Relaxed structures: CaHfO3

Films of CaHfO3 with (11-20) faces were cut to different thicknesses. Each has the bulk's composition, and bare surfaces. Indices refer to the conventional cell of the ordered crystal (R-3). The in-plane lattice was held at the bulk's, and all atoms relaxed.

CaHfO3 (R-3), relaxed in r2SCAN+D3(BJ)-ATM:
{"group": "R-3", "cell": {"a": 5.532, "c": 15.164}, "sites": [["Ca", "6c", 0, 0, 0.1381], ["Hf", "6c", 0, 0, 0.3496], ["O", "18f", 0.0206, 0.6294, 0.9233]]}

The (11-20) surface of CaHfO3 (R-3), 5.5 Å film, relaxed in HSE06:
20
Lattice="8.1778 -0.0225 0 -0.6465 5.9776 0 0 0 18.0414" pbc="T T F"
O 2.37 2.42 6.706
O 4.393 5.467 6.895
O 7.31 1.152 7.151
Ca 4.553 1.628 7.151
Hf 1.077 1.31 7.677
Ca 2.592 4.454 7.769
Hf 6.164 5.264 7.762
O 0.129 5.194 7.897
O 5.456 3.324 8.376
O 2.917 0.663 8.687
O 0.848 2.315 9.355
O 5.841 5.609 9.665
O 2.99 3.761 10.144
Hf 5.133 3.669 10.279
Ca 0.527 4.501 10.273
Hf 2.688 1.668 10.364
Ca 7.39 1.327 10.891
O 4.633 1.803 10.891
O 6.904 3.466 11.146
O 1.396 0.558 11.335

The (11-20) surface of CaHfO3 (R-3), 5.5 Å film, relaxed in PBEsol:
20
Lattice="8.1298 0 0 -0.6264 5.933 0 0 0 18.0414" pbc="T T F"
O 2.372 2.404 6.713
O 4.376 5.422 6.896
O 7.256 1.172 7.155
Ca 4.53 1.616 7.17
Hf 1.071 1.303 7.683
Ca 2.59 4.419 7.78
Hf 6.148 5.236 7.766
O 0.16 5.146 7.903
O 5.446 3.298 8.385
O 2.915 0.655 8.688
O 0.837 2.312 9.353
O 5.809 5.602 9.657
O 2.966 3.754 10.138
Hf 5.107 3.664 10.275
Ca 0.536 4.481 10.261
Hf 2.681 1.664 10.358
Ca 7.352 1.35 10.871
O 4.625 1.795 10.886
O 6.879 3.478 11.145
O 1.38 0.563 11.328

The (11-20) surface of CaHfO3 (R-3), 5.5 Å film, relaxed in r2SCAN:
20
Lattice="8.1661 -0.0117 0 -0.6377 5.9645 0 0 0 18.0414" pbc="T T F"
O 2.369 2.41 6.706
O 4.393 5.439 6.889
O 7.291 1.16 7.146
Ca 4.56 1.623 7.153
Hf 1.072 1.307 7.678
Ca 2.584 4.442 7.772
Hf 6.163 5.253 7.76
O 0.144 5.176 7.904
O 5.47 3.31 8.388
O 2.924 0.662 8.69
O 0.84 2.315 9.352
O 5.822 5.62 9.654
O 2.983 3.765 10.137
Hf 5.13 3.676 10.281
Ca 0.542 4.499 10.269
Hf 2.692 1.669 10.363
Ca 7.371 1.342 10.889
O 4.639 1.805 10.895
O 6.899 3.49 11.152
O 1.396 0.566 11.336

The (11-20) surface of CaHfO3 (R-3), 5.5 Å film, relaxed in r2SCAN+D3(BJ)-ATM:
20
Lattice="8.1457 -0.0034 0 -0.6301 5.9461 0 0 0 18.0414" pbc="T T F"
O 2.366 2.403 6.704
O 4.388 5.418 6.882
O 7.269 1.164 7.143
Ca 4.557 1.62 7.153
Hf 1.069 1.305 7.677
Ca 2.581 4.429 7.773
Hf 6.156 5.236 7.756
O 0.154 5.155 7.899
O 5.462 3.3 8.395
O 2.921 0.661 8.691
O 0.837 2.311 9.35
O 5.811 5.614 9.646
O 2.974 3.762 10.142
Hf 5.118 3.678 10.285
Ca 0.547 4.488 10.269
Hf 2.689 1.667 10.364
Ca 7.346 1.348 10.889
O 4.635 1.803 10.898
O 6.885 3.496 11.159
O 1.392 0.568 11.338

The (11-20) surface of CaHfO3 (R-3), 8.3 Å film, relaxed in HSE06:
30
Lattice="8.1778 -0.0225 0 -0.6465 5.9776 0 0 0 20.8028" pbc="T T F"
O 4.43 5.471 6.723
O 2.392 2.372 6.802
O 7.428 1.14 7.105
Ca 4.615 1.629 7.443
Ca 2.552 4.504 7.471
Hf 6.167 5.243 7.605
Hf 1.125 1.256 7.797
O 0.189 5.146 7.883
O 5.64 3.422 8.501
O 2.961 0.672 8.817
O 5.539 5.912 9.346
O 0.739 2.075 9.591
O 2.928 3.745 9.705
Ca 0.664 4.365 10.124
Hf 4.84 4.181 10.282
Hf 2.691 1.774 10.521
Ca 6.867 1.59 10.678
O 4.603 2.21 11.097
O 6.792 3.88 11.212
O 1.992 0.043 11.456
O 4.571 5.283 11.986
O 1.891 2.533 12.302
O 7.342 0.809 12.92
Hf 6.407 4.699 13.006
Hf 1.364 0.712 13.197
Ca 4.98 1.451 13.332
Ca 2.916 4.326 13.359
O 0.104 4.815 13.698
O 5.139 3.583 14.001
O 3.101 0.484 14.08

The (11-20) surface of CaHfO3 (R-3), 8.3 Å film, relaxed in PBEsol:
30
Lattice="8.1298 0 0 -0.6264 5.933 0 0 0 20.8028" pbc="T T F"
O 4.425 5.41 6.721
O 2.418 2.323 6.828
O 7.388 1.143 7.119
Ca 4.615 1.591 7.502
Ca 2.552 4.451 7.466
Hf 6.156 5.198 7.614
Hf 1.13 1.226 7.818
O 0.223 5.076 7.894
O 5.658 3.389 8.538
O 2.962 0.628 8.845
O 5.481 5.913 9.321
O 0.738 2.044 9.605
O 2.919 3.71 9.682
Ca 0.683 4.326 10.131
Hf 4.81 4.181 10.276
Hf 2.693 1.752 10.527
Ca 6.82 1.607 10.672
O 4.585 2.223 11.121
O 6.766 3.889 11.198
O 2.022 0.02 11.481
O 4.541 5.305 11.958
O 1.846 2.544 12.265
O 7.28 0.857 12.909
Hf 6.374 4.707 12.985
Hf 1.347 0.735 13.189
Ca 4.951 1.482 13.337
Ca 2.889 4.342 13.301
O 0.115 4.79 13.684
O 5.085 3.61 13.975
O 3.078 0.523 14.081

The (11-20) surface of CaHfO3 (R-3), 8.3 Å film, relaxed in r2SCAN:
30
Lattice="8.1661 -0.0117 0 -0.6377 5.9645 0 0 0 20.8028" pbc="T T F"
O 4.453 5.396 6.714
O 2.411 2.319 6.806
O 7.418 1.114 7.11
Ca 4.659 1.58 7.479
Ca 2.548 4.459 7.455
Hf 6.181 5.193 7.613
Hf 1.131 1.22 7.802
O 0.213 5.096 7.895
O 5.692 3.383 8.554
O 2.978 0.637 8.833
O 5.493 5.917 9.315
O 0.743 2.045 9.588
O 2.936 3.724 9.677
Ca 0.691 4.335 10.156
Hf 4.824 4.196 10.287
Hf 2.704 1.757 10.515
Ca 6.837 1.618 10.647
O 4.593 2.228 11.125
O 6.785 3.908 11.215
O 2.035 0.035 11.488
O 4.55 5.315 11.969
O 1.836 2.57 12.249
O 7.315 0.857 12.908
Hf 6.397 4.733 13.001
Hf 1.348 0.76 13.19
Ca 4.98 1.493 13.348
Ca 2.869 4.373 13.324
O 0.11 4.839 13.693
O 5.118 3.634 13.997
O 3.076 0.556 14.089

The (11-20) surface of CaHfO3 (R-3), 8.3 Å film, relaxed in r2SCAN+D3(BJ)-ATM:
30
Lattice="8.1457 -0.0034 0 -0.6301 5.9461 0 0 0 20.8028" pbc="T T F"
O 4.456 5.356 6.712
O 2.415 2.297 6.807
O 7.399 1.106 7.112
Ca 4.669 1.561 7.493
Ca 2.547 4.434 7.453
Hf 6.18 5.162 7.616
Hf 1.132 1.205 7.803
O 0.225 5.064 7.899
O 5.701 3.361 8.576
O 2.978 0.624 8.839
O 5.474 5.907 9.304
O 0.743 2.03 9.587
O 2.933 3.711 9.669
Ca 0.7 4.316 10.17
Hf 4.812 4.195 10.29
Hf 2.704 1.748 10.513
Ca 6.815 1.627 10.633
O 4.582 2.232 11.134
O 6.773 3.913 11.216
O 2.042 0.035 11.499
O 4.537 5.318 11.964
O 1.815 2.581 12.227
O 7.291 0.879 12.904
Hf 6.383 4.738 13
Hf 1.336 0.781 13.187
Ca 4.968 1.509 13.35
Ca 2.847 4.382 13.31
O 0.116 4.837 13.691
O 5.101 3.646 13.996
O 3.06 0.587 14.091

The (11-20) surface of CaHfO3 (R-3), 11.0 Å film, relaxed in HSE06:
40
Lattice="8.1778 -0.0225 0 -0.6465 5.9776 0 0 0 23.5642" pbc="T T F"
O 2.416 2.266 6.735
O 4.479 5.291 6.773
O 7.363 1.044 7.221
Ca 4.683 1.509 7.43
Ca 2.549 4.386 7.489
Hf 1.136 1.168 7.737
Hf 6.177 5.104 7.73
O 0.188 5.067 7.904
O 5.737 3.281 8.672
O 2.965 0.611 8.78
O 5.445 5.82 9.419
O 0.796 2.083 9.463
O 2.993 3.742 9.678
Ca 6.848 1.746 10.318
Ca 0.765 4.377 10.259
Hf 2.708 1.743 10.445
Hf 4.833 4.14 10.442
O 4.594 2.128 11.109
O 6.82 3.934 11.298
O 2.095 0.167 11.582
O 1.671 2.811 11.982
O 4.477 4.999 12.267
O 7.35 0.827 12.456
Hf 1.058 1.235 13.12
Hf 6.464 4.793 13.122
Ca 5.096 1.21 13.246
Ca 2.355 4.578 13.305
O 0.127 5.214 13.886
O 2.969 0.894 14.101
O 5.852 3.113 14.145
O 0.801 2.366 14.784
O 5.56 5.651 14.892
O 2.931 3.888 15.66
Hf 2.629 1.81 15.827
Hf 5.12 3.829 15.835
Ca 7.261 1.446 16.134
Ca 0.57 4.569 16.075
O 4.58 1.911 16.343
O 1.35 0.711 16.829
O 6.818 3.641 16.791

The (11-20) surface of CaHfO3 (R-3), 11.0 Å film, relaxed in PBEsol:
40
Lattice="8.1298 0 0 -0.6264 5.933 0 0 0 23.5642" pbc="T T F"
O 2.435 2.231 6.765
O 4.468 5.25 6.782
O 7.312 1.06 7.259
Ca 4.663 1.489 7.474
Ca 2.551 4.345 7.498
Hf 1.135 1.146 7.76
Hf 6.156 5.067 7.754
O 0.213 5.005 7.917
O 5.726 3.254 8.7
O 2.956 0.571 8.806
O 5.395 5.803 9.422
O 0.8 2.067 9.479
O 2.982 3.711 9.672
Ca 6.816 1.752 10.313
Ca 0.78 4.35 10.255
Hf 2.708 1.718 10.454
Hf 4.804 4.125 10.454
O 4.584 2.115 11.123
O 6.801 3.925 11.29
O 2.09 0.155 11.597
O 1.661 2.811 11.967
O 4.454 4.975 12.274
O 7.297 0.851 12.442
Hf 1.044 1.248 13.11
Hf 6.452 4.775 13.11
Ca 5.065 1.215 13.251
Ca 2.345 4.55 13.309
O 0.143 5.188 13.893
O 2.952 0.9 14.086
O 5.86 3.097 14.142
O 0.795 2.396 14.758
O 5.529 5.646 14.864
O 2.913 3.895 15.647
Hf 2.617 1.82 15.804
Hf 5.099 3.833 15.811
Ca 7.218 1.478 16.09
Ca 0.574 4.555 16.066
O 4.57 1.906 16.305
O 1.317 0.736 16.799
O 6.787 3.65 16.782

The (11-20) surface of CaHfO3 (R-3), 11.0 Å film, relaxed in r2SCAN:
40
Lattice="8.1661 -0.0117 0 -0.6377 5.9645 0 0 0 23.5642" pbc="T T F"
O 2.421 2.244 6.742
O 4.487 5.263 6.767
O 7.343 1.051 7.241
Ca 4.694 1.497 7.447
Ca 2.548 4.371 7.484
Hf 1.134 1.155 7.744
Hf 6.175 5.084 7.739
O 0.198 5.038 7.907
O 5.746 3.267 8.688
O 2.968 0.587 8.791
O 5.417 5.816 9.415
O 0.801 2.073 9.467
O 2.996 3.727 9.668
Ca 6.841 1.75 10.311
Ca 0.775 4.368 10.253
Hf 2.714 1.727 10.447
Hf 4.822 4.137 10.448
O 4.594 2.122 11.118
O 6.823 3.938 11.295
O 2.096 0.161 11.591
O 1.668 2.815 11.974
O 4.47 4.991 12.27
O 7.336 0.843 12.446
Hf 1.05 1.249 13.117
Hf 6.471 4.792 13.116
Ca 5.089 1.214 13.253
Ca 2.351 4.573 13.311
O 0.131 5.214 13.896
O 2.963 0.903 14.097
O 5.876 3.113 14.15
O 0.797 2.389 14.773
O 5.547 5.662 14.876
O 2.929 3.903 15.657
Hf 2.63 1.822 15.82
Hf 5.118 3.845 15.825
Ca 7.237 1.467 16.118
Ca 0.579 4.57 16.08
O 4.587 1.914 16.323
O 1.343 0.732 16.822
O 6.806 3.666 16.797

The (11-20) surface of CaHfO3 (R-3), 11.0 Å film, relaxed in r2SCAN+D3(BJ)-ATM:
40
Lattice="8.1457 -0.0034 0 -0.6301 5.9461 0 0 0 23.5642" pbc="T T F"
O 2.421 2.236 6.746
O 4.485 5.242 6.765
O 7.322 1.057 7.246
Ca 4.691 1.494 7.457
Ca 2.547 4.359 7.487
Hf 1.132 1.151 7.748
Hf 6.168 5.068 7.742
O 0.205 5.016 7.908
O 5.739 3.258 8.696
O 2.963 0.58 8.796
O 5.402 5.807 9.412
O 0.8 2.066 9.471
O 2.991 3.717 9.667
Ca 6.828 1.75 10.314
Ca 0.777 4.356 10.254
Hf 2.711 1.721 10.449
Hf 4.812 4.132 10.45
O 4.588 2.118 11.121
O 6.813 3.934 11.293
O 2.092 0.159 11.593
O 1.666 2.813 11.971
O 4.461 4.98 12.271
O 7.316 0.85 12.443
Hf 1.047 1.251 13.115
Hf 6.462 4.782 13.114
Ca 5.076 1.218 13.25
Ca 2.35 4.561 13.31
O 0.137 5.201 13.897
O 2.958 0.906 14.093
O 5.872 3.107 14.152
O 0.795 2.392 14.769
O 5.534 5.656 14.868
O 2.923 3.901 15.656
Hf 2.626 1.821 15.816
Hf 5.106 3.846 15.823
Ca 7.212 1.474 16.107
Ca 0.581 4.558 16.077
O 4.582 1.911 16.318
O 1.337 0.736 16.818
O 6.789 3.672 16.799
